Relaxed structures: TeO3

In TeO3, every Te atom was replaced by S, Se, W or Re. Each began in the structure of TeO3, and the atoms and the lattice relaxed within its symmetry.

TeO3 (R-3c), relaxed in r2SCAN (VASP):
{"group": "R-3c", "cell": {"a": 4.936, "c": 13.06}, "sites": [["O", "18e", 0, 0.3645, 0.75], ["Te", "6b", 0, 0, 0]]}

TeO3 (R-3c), relaxed in SG4 (VASP):
{"group": "R-3c", "cell": {"a": 4.969, "c": 13.126}, "sites": [["O", "18e", 0, 0.3603, 0.75], ["Te", "6b", 0, 0, 0]]}

SO3 (R-3c), unstable to distortion according to a learned potential, relaxed in r2SCAN (VASP):
{"group": "R-3c", "cell": {"a": 4.336, "c": 11.334}, "sites": [["O", "18e", 0, 0.3666, 0.25], ["S", "6b", 0, 0, 0]]}

SO3 (R-3c), unstable to distortion according to a learned potential, relaxed in PBEsol (VASP):
{"group": "R-3c", "cell": {"a": 4.353, "c": 11.362}, "sites": [["O", "18e", 0, 0.3655, 0.75], ["S", "6b", 0, 0, 0]]}

SeO3 (R-3c), relaxed in r2SCAN (VASP):
{"group": "R-3c", "cell": {"a": 4.65, "c": 12.234}, "sites": [["O", "18e", 0, 0.3567, 0.75], ["Se", "6b", 0, 0, 0]]}

SeO3 (R-3c), relaxed in PBEsol (VASP):
{"group": "R-3c", "cell": {"a": 4.687, "c": 12.29}, "sites": [["O", "18e", 0, 0.3543, 0.25], ["Se", "6b", 0, 0, 0]]}

ReO3 (Pm-3m), relaxed in r2SCAN (VASP):
{"group": "Pm-3m", "cell": {"a": 3.765}, "sites": [["O", "3d", 0, 0, 0.5], ["Re", "1a", 0, 0, 0]]}

ReO3 (Pm-3m), relaxed in SG4 (VASP):
{"group": "Pm-3m", "cell": {"a": 3.767}, "sites": [["O", "3d", 0, 0, 0.5], ["Re", "1a", 0, 0, 0]]}

WO3 (R-3c), held on the lattice of TeO3, relaxed in r2SCAN (VASP):
{"group": "R-3c", "cell": {"a": 4.936, "c": 13.061}, "sites": [["O", "18e", 0, 0.3757, 0.25], ["W", "6b", 0, 0, 0]]}

WO3 (R-3c), held on the lattice of TeO3, relaxed in PBEsol (VASP):
{"group": "R-3c", "cell": {"a": 4.965, "c": 13.138}, "sites": [["O", "18e", 0, 0.382, 0.25], ["W", "6b", 0, 0, 0]]}
